Relaxed structures: Mg2PdNi

In Mg2PdNi, one Mg atom in 16 was replaced by Al, Cd or Sn. All runs used one cell of 32 atoms, in which the atoms and the lattice relaxed.

Mg2PdNi (P4/mmm), relaxed in r2SCAN:
{"group": "P4/mmm", "cell": {"a": 4.207, "c": 3.332}, "sites": [["Mg", "2e", 0, 0.5, 0.5], ["Ni", "1a", 0, 0, 0], ["Pd", "1c", 0.5, 0.5, 0]]}

Mg2PdNi (P4/mmm), relaxed in PBEsol:
{"group": "P4/mmm", "cell": {"a": 4.17, "c": 3.362}, "sites": [["Mg", "2e", 0, 0.5, 0.5], ["Ni", "1a", 0, 0, 0], ["Pd", "1c", 0.5, 0.5, 0]]}

Mg2PdNi (P4/mmm), relaxed in r2SCAN+SOC:
{"group": "P4/mmm", "cell": {"a": 4.202, "c": 3.339}, "sites": [["Mg", "2e", 0, 0.5, 0.5], ["Ni", "1a", 0, 0, 0], ["Pd", "1c", 0.5, 0.5, 0]]}

Mg2PdNi (P4/mmm), relaxed in HSE06:
{"group": "P4/mmm", "cell": {"a": 4.215, "c": 3.342}, "sites": [["Mg", "2e", 0, 0.5, 0.5], ["Ni", "1a", 0, 0, 0], ["Pd", "1c", 0.5, 0.5, 0]]}

Al substituting for Mg in Mg2PdNi (P4/mmm), 1 in 16, relaxed in r2SCAN:
{"group": "Immm", "cell": {"a": 8.417, "b": 8.439, "c": 13.169}, "sites": [["Al", "2a", 0, 0, 0], ["Mg", "2b", 0, 0.5, 0.5], ["Mg", "2c", 0, 0, 0.5], ["Mg", "2d", 0, 0.5, 0], ["Mg", "4i", 0, 0, 0.2514], ["Mg", "4j", 0, 0.5, 0.2505], ["Mg", "8k", 0.25, 0.25, 0.25], ["Mg", "8n", 0.2497, 0.2489, 0.5], ["Ni", "8m", 0.2404, 0, 0.119], ["Ni", "8m", 0.2495, 0.5, 0.1247], ["Pd", "8l", 0, 0.2446, 0.1225], ["Pd", "8l", 0, 0.2502, 0.3752]]}

Al substituting for Mg in Mg2PdNi (P4/mmm), 1 in 16, relaxed in PBEsol:
{"group": "Immm", "cell": {"a": 8.323, "b": 8.339, "c": 13.367}, "sites": [["Al", "2a", 0, 0, 0], ["Mg", "2b", 0, 0.5, 0.5], ["Mg", "2c", 0, 0, 0.5], ["Mg", "2d", 0, 0.5, 0], ["Mg", "4i", 0, 0, 0.2517], ["Mg", "4j", 0, 0.5, 0.2503], ["Mg", "8k", 0.25, 0.25, 0.25], ["Mg", "8n", 0.2495, 0.2487, 0.5], ["Ni", "8m", 0.2405, 0, 0.1193], ["Ni", "8m", 0.2495, 0.5, 0.1247], ["Pd", "8l", 0, 0.2444, 0.1223], ["Pd", "8l", 0, 0.2504, 0.3752]]}

Al substituting for Mg in Mg2PdNi (P4/mmm), 1 in 16, relaxed in r2SCAN+SOC:
{"group": "Immm", "cell": {"a": 8.402, "b": 8.424, "c": 13.214}, "sites": [["Al", "2a", 0, 0, 0], ["Mg", "2b", 0, 0.5, 0.5], ["Mg", "2c", 0, 0, 0.5], ["Mg", "2d", 0, 0.5, 0], ["Mg", "4i", 0, 0, 0.2514], ["Mg", "4j", 0, 0.5, 0.2505], ["Mg", "8k", 0.25, 0.25, 0.25], ["Mg", "8n", 0.2497, 0.2489, 0.5], ["Ni", "8m", 0.2405, 0, 0.1191], ["Ni", "8m", 0.2495, 0.5, 0.1247], ["Pd", "8l", 0, 0.2446, 0.1225], ["Pd", "8l", 0, 0.2502, 0.3752]]}

Al substituting for Mg in Mg2PdNi (P4/mmm), 1 in 16, relaxed in HSE06:
{"group": "Immm", "cell": {"a": 8.409, "b": 8.417, "c": 13.299}, "sites": [["Al", "2a", 0, 0, 0], ["Mg", "2b", 0, 0.5, 0.5], ["Mg", "2c", 0, 0, 0.5], ["Mg", "2d", 0, 0.5, 0], ["Mg", "4i", 0, 0, 0.2515], ["Mg", "4j", 0, 0.5, 0.2501], ["Mg", "8k", 0.25, 0.25, 0.25], ["Mg", "8n", 0.2495, 0.2489, 0.5], ["Ni", "8m", 0.2403, 0, 0.119], ["Ni", "8m", 0.2494, 0.5, 0.1248], ["Pd", "8l", 0, 0.244, 0.1222], ["Pd", "8l", 0, 0.2505, 0.375]]}

Cd substituting for Mg in Mg2PdNi (P4/mmm), 1 in 16, relaxed in r2SCAN:
{"group": "Immm", "cell": {"a": 8.387, "b": 8.43, "c": 13.414}, "sites": [["Cd", "2a", 0, 0, 0], ["Mg", "2b", 0, 0.5, 0.5], ["Mg", "2c", 0, 0, 0.5], ["Mg", "2d", 0, 0.5, 0], ["Mg", "4i", 0, 0, 0.251], ["Mg", "4j", 0, 0.5, 0.2518], ["Mg", "8k", 0.25, 0.25, 0.25], ["Mg", "8n", 0.2487, 0.25, 0], ["Ni", "8m", 0.2492, 0.5, 0.1254], ["Ni", "8m", 0.2499, 0, 0.1257], ["Pd", "8l", 0, 0.2499, 0.3756], ["Pd", "8l", 0, 0.2538, 0.1276]]}

Cd substituting for Mg in Mg2PdNi (P4/mmm), 1 in 16, relaxed in PBEsol:
{"group": "Immm", "cell": {"a": 8.31, "b": 8.349, "c": 13.534}, "sites": [["Cd", "2a", 0, 0, 0], ["Mg", "2b", 0, 0.5, 0.5], ["Mg", "2c", 0, 0, 0.5], ["Mg", "2d", 0, 0.5, 0], ["Mg", "4i", 0, 0, 0.2509], ["Mg", "4j", 0, 0.5, 0.2518], ["Mg", "8k", 0.25, 0.25, 0.25], ["Mg", "8n", 0.2484, 0.2497, 0], ["Ni", "8m", 0.2491, 0.5, 0.1253], ["Ni", "8m", 0.2494, 0, 0.1254], ["Pd", "8l", 0, 0.2499, 0.3756], ["Pd", "8l", 0, 0.2535, 0.1274]]}

Cd substituting for Mg in Mg2PdNi (P4/mmm), 1 in 16, relaxed in r2SCAN+SOC:
{"group": "Immm", "cell": {"a": 8.377, "b": 8.42, "c": 13.443}, "sites": [["Cd", "2a", 0, 0, 0], ["Mg", "2b", 0, 0.5, 0.5], ["Mg", "2c", 0, 0, 0.5], ["Mg", "2d", 0, 0.5, 0], ["Mg", "4i", 0, 0, 0.251], ["Mg", "4j", 0, 0.5, 0.2518], ["Mg", "8k", 0.25, 0.25, 0.25], ["Mg", "8n", 0.2487, 0.25, 0], ["Ni", "8m", 0.2492, 0.5, 0.1254], ["Ni", "8m", 0.2498, 0, 0.1256], ["Pd", "8l", 0, 0.2499, 0.3756], ["Pd", "8l", 0, 0.2538, 0.1276]]}

Cd substituting for Mg in Mg2PdNi (P4/mmm), 1 in 16, relaxed in HSE06:
{"group": "Immm", "cell": {"a": 8.408, "b": 8.449, "c": 13.443}, "sites": [["Cd", "2a", 0, 0, 0], ["Mg", "2b", 0, 0.5, 0.5], ["Mg", "2c", 0, 0, 0.5], ["Mg", "2d", 0, 0.5, 0], ["Mg", "4i", 0, 0, 0.2505], ["Mg", "4j", 0, 0.5, 0.2517], ["Mg", "8k", 0.25, 0.25, 0.25], ["Mg", "8n", 0.2485, 0.2496, 0], ["Ni", "8m", 0.2492, 0.5, 0.3738], ["Ni", "8m", 0.2496, 0.5, 0.1253], ["Pd", "8l", 0, 0.2497, 0.3756], ["Pd", "8l", 0, 0.2541, 0.1278]]}

Sn substituting for Mg in Mg2PdNi (P4/mmm), 1 in 16, relaxed in r2SCAN:
{"group": "Immm", "cell": {"a": 8.446, "b": 8.514, "c": 13.227}, "sites": [["Mg", "2b", 0, 0.5, 0.5], ["Mg", "2c", 0, 0, 0.5], ["Mg", "2d", 0, 0.5, 0], ["Mg", "4i", 0, 0, 0.2522], ["Mg", "4j", 0, 0.5, 0.2528], ["Mg", "8k", 0.25, 0.25, 0.25], ["Mg", "8n", 0.2487, 0.2459, 0.5], ["Ni", "8m", 0.2457, 0, 0.1219], ["Ni", "8m", 0.2483, 0.5, 0.1262], ["Pd", "8l", 0, 0.2501, 0.3753], ["Pd", "8l", 0, 0.253, 0.1266], ["Sn", "2a", 0, 0, 0]]}

Sn substituting for Mg in Mg2PdNi (P4/mmm), 1 in 16, relaxed in PBEsol:
{"group": "Immm", "cell": {"a": 8.362, "b": 8.432, "c": 13.364}, "sites": [["Mg", "2b", 0, 0.5, 0.5], ["Mg", "2c", 0, 0, 0.5], ["Mg", "2d", 0, 0.5, 0], ["Mg", "4i", 0, 0, 0.2521], ["Mg", "4j", 0, 0.5, 0.2529], ["Mg", "8k", 0.25, 0.25, 0.25], ["Mg", "8n", 0.2486, 0.2457, 0.5], ["Ni", "8m", 0.2455, 0, 0.1216], ["Ni", "8m", 0.2483, 0.5, 0.1262], ["Pd", "8l", 0, 0.25, 0.3752], ["Pd", "8l", 0, 0.2529, 0.1264], ["Sn", "2a", 0, 0, 0]]}

Sn substituting for Mg in Mg2PdNi (P4/mmm), 1 in 16, relaxed in r2SCAN+SOC:
{"group": "Immm", "cell": {"a": 8.431, "b": 8.501, "c": 13.266}, "sites": [["Mg", "2a", 0, 0, 0], ["Mg", "2c", 0, 0, 0.5], ["Mg", "2d", 0, 0.5, 0], ["Mg", "4i", 0, 0, 0.2471], ["Mg", "4j", 0, 0.5, 0.2477], ["Mg", "8k", 0.25, 0.25, 0.25], ["Mg", "8n", 0.2487, 0.2541, 0], ["Ni", "8m", 0.2457, 0.5, 0.3781], ["Ni", "8m", 0.2483, 0, 0.3738], ["Pd", "8l", 0, 0.2471, 0.3734], ["Pd", "8l", 0, 0.2499, 0.1247], ["Sn", "2b", 0, 0.5, 0.5]]}

Sn substituting for Mg in Mg2PdNi (P4/mmm), 1 in 16, relaxed in HSE06:
{"group": "Immm", "cell": {"a": 8.43, "b": 8.508, "c": 13.336}, "sites": [["Mg", "2a", 0, 0, 0], ["Mg", "2c", 0, 0, 0.5], ["Mg", "2d", 0, 0.5, 0], ["Mg", "4i", 0, 0, 0.2473], ["Mg", "4j", 0, 0.5, 0.2477], ["Mg", "8k", 0.25, 0.25, 0.25], ["Mg", "8n", 0.2488, 0.2536, 0], ["Ni", "8m", 0.2451, 0.5, 0.3784], ["Ni", "8m", 0.2485, 0, 0.3739], ["Pd", "8l", 0, 0.2476, 0.3733], ["Pd", "8l", 0, 0.25, 0.125], ["Sn", "2b", 0, 0.5, 0.5]]}
